Fe5Pt4Mn (P4/mmm)

Fe5Pt4Mn was modelled from Fe5Pt4Ni (P4/mmm; itself made from FePt by substitution) by replacing Ni by Mn.

How was it computed?
r2SCAN: meta-GGA DFT, gave the structure
HSE06: hybrid DFT, relaxed for itself
PBEsol: plane-wave DFT, relaxed for itself

Computing times, on virtual CPUs of a shared AMD EPYC server
Method | k-points | One run
r2SCAN | 11×11×2 | 2.6 min on 1 CPU
PBEsol | 11×11×2 | 92 s on 1 CPU
r2SCAN (second run) | 11×11×2 | 90 s on 1 CPU
HSE06 | 10×10×2 | 2 min on 12 CPUs
PBEsol+DMFT (w2dynamics) | 12×12×2 | not given
One run is the wall time to compute the 10-atom cell from scratch, at fixed geometry with those k-points, plus any analysis of its bands, orbitals and charges, which differs between methods. DMFT's k-points and times are for primitive cells, which can have fewer atoms, and one run covers its bands and all the iterations of its loop.

r2SCAN tends to overstate a metal's moments. The formation energy's elemental references include antiferromagnetic fcc Mn. HSE06 tends to make a metal's bands too wide and its moments too large, so a GGA is often nearer to measurement. The density of states is a broadened average over interpolated bands, and can be 20% or more from the value at the Fermi level itself. Bulk Fe5Pt4Mn was computed with parallel spins. At its relaxed geometry under PBEsol, the lower of two antiparallel starts ends within 15 meV per magnetic atom, so the true order is left open.

Where are the atoms?
The crystal is tetragonal (P4/mmm). Its primitive cell in POSCAR format:
Fe5Pt4Mn
1.0
0 2.7296 0
0 0 2.7296
18.507 0 0
Fe Mn Pt
5 1 4
Direct
0 0 0
0 0 0.202
0 0 0.4021
0 0 0.5979
0 0 0.798
0.5 0.5 0.5
0.5 0.5 0.101
0.5 0.5 0.3029
0.5 0.5 0.6971
0.5 0.5 0.899

What does the calculation predict?
Property | r2SCAN | HSE06 | PBEsol
Formation energy (eV/atom) | −0.256 | −0.402 | −0.083
Spin moment per atom (μB) | 2.05 | 2.19 | 1.84
Volume per atom (Å³) | 13.79 | 14.25 | 13.17
Bulk modulus (GPa) | 188 | n/a | 203
Density of states at E_F (states/eV per atom) | 0.60 | 0.40 | 0.77
Shear modulus (GPa) | 83 | n/a | 100

It has no band gap in r2SCAN, and the states at the Fermi level are mainly Fe d. It has none in HSE06 either. The machine-learned potential PET-OMat-S disagrees on the bulk modulus, giving 53 GPa. Dynamical mean-field theory (PBEsol+DMFT in w2dynamics; U = 6.6 eV and J = 0.82 eV on Fe d; U = 6 eV and J = 0.76 eV on Mn d) describes the paramagnet at 600 K. Such results depend on U and J. The paramagnet is a bad metal, in which d electrons of Fe and Mn scatter too strongly to form quasiparticles, so it has no mass enhancement. It has unscreened d moments of up to 3.5 μB.

What is known of its stability?
At 0 K, PBEsol finds no imaginary vibration at the zone centre.